Magnetic moments of Ca2NiGe3 (Pnnm)

The starting structure is that of LiCa2Ge3 (Pnnm), with Li replaced by Ni.

VASP relaxed the atoms and the lattice in PBE, with PBE PAW potentials (Ca_pv, Ni_pv, Ge_d), a 520 eV cutoff, Gaussian smearing of 0.1 eV and 3×3×7 k-points along the computed cell's own vectors. The spins are collinear and spin–orbit coupling is left out, so no moment has an orbital part. An atom's moment is the part within a sphere round it, so the atoms' moments needn't add up to the cell's.

Computing times, on virtual CPUs of a shared server
Method | k-points | Work | Runs | Total CPU time
PBE (VASP) | 3×3×7 | 1 cell of 24 atoms, relaxed | 4 | 8.1 h
A total includes any relaxation, mostly from another method's geometry, and further runs for band edges, spin states, other properties or references, whose cells and meshes can differ.

The PBE formation energy is against the pure elements, each relaxed by the same method, and has no fitted corrections. In a test on known compounds, such values lay typically 0.05 eV per atom from measured enthalpies, and over 0.18 in one case of ten. It doesn't show whether the crystal is stable against other compounds.

The crystal is orthorhombic, Pnnm (No. 58), with a = 10.873 Å, b = 11.023 Å, c = 4.133 Å. These and the sites are of the conventional cell, and the computed one has 24 atoms.

Element | Site | Position | Spin moment in PBE (μB)
Ca | 4g | 0.1465, 0.0630, 0 | 0.00
Ca | 4g | 0.0764, 0.6773, 0 | 0.00
Ni | 4g | 0.2059, 0.3694, 0 | 0.00
Ge | 4g | 0.6508, 0.2473, 0 | 0.00
Ge | 4g | 0.6120, 0.0301, 0 | 0.00
Ge | 4g | 0.4372, 0.3877, 0 | 0.00

Net spin moment of the 24-atom cell: PBE gives 0.00 μB
Formation energy: PBE gives −0.501 eV/atom
Volume: PBE gives 20.64 Å³ per atom

In PBE the state given has no atom with a moment of 0.1 μB or more, and no gap or one of under 0.1 eV. Its spins started with sizes of 1.5 μB on Ni. The crystal was first relaxed from a start with parallel spins, and two other patterns of signs were then tried at that geometry. Both ended with much the same moments as the first. An order that wasn't tried may lie lower. The relaxation kept the symmetry of the atoms and their starting spins. Any distortions of under 0.02 Å were then averaged out.